ZrTaTi2Ge2Si6 (C2)

This crystal was derived from HfTiGeSi3 (C2; itself made from TiSi2 by substitution) by replacing 50% of the Hf by Zr in an ordered pattern, then replacing Hf by Ta.

How was it computed?
Structure relaxed by r2SCAN in the program VASP. Relaxed separately: PBEsol (Quantum ESPRESSO) and the machine-learned potential PET-OMat-S.

Computing times, on virtual CPUs of a shared Intel Xeon server
Method | k-points | One run
r2SCAN (VASP) | 7×6×6 | not given
r2SCAN (GPAW) | 7×6×6 | 4.5 min on 8 CPUs
PBEsol (Quantum ESPRESSO) | 7×6×6 | not given
SCAN (GPAW) | 7×6×6 | 4.9 min on 8 CPUs
PET-OMat-S | n/a | under 1 s on 1 CPU
One run is the wall time to compute the 12-atom cell from scratch, at fixed geometry with those k-points, plus any analysis of its bands, orbitals and charges, which differs between methods.

The density of states is a broadened average over interpolated bands, and can be 20% or more from the value at the Fermi level itself.

Where are the atoms?
The crystal is monoclinic (C2). Its primitive cell in fractional coordinates:
a, b, c = 4.929, 6.082, 6.082 Å; α, β, γ = 88.46°, 89.93°, 89.93°
Si 0.5 0.3433 0.6567
Si 0 0.8341 0.1659
Si 0.2469 0.3463 0.1615
Si 0.7531 0.8385 0.6537
Si 0.2474 0.6503 0.8417
Si 0.7526 0.1583 0.3497
Ti 0.2501 0.0019 0.4985
Ti 0.7499 0.5015 0.9981
Ge 0.5 0.6605 0.3395
Ge 0 0.1656 0.8344
Zr 0.5 0 0
Ta 0 0.4996 0.5004

What does the calculation predict?
Method | Formation energy (eV/atom) | Volume per atom (Å³) | Bulk modulus (GPa) | Density of states within 0.4 eV of E_F (states/eV per atom)
r2SCAN | −0.447 | 15.19 | n/a | 0.26
PBEsol | −0.588 | 14.91 | n/a | 0.27
PET-OMat-S | −0.472 | 15.42 | 135 | n/a

It has no band gap in r2SCAN.

What is known of its stability?
At 0 K, PET-OMat-S finds no imaginary vibration in a supercell of 24 atoms.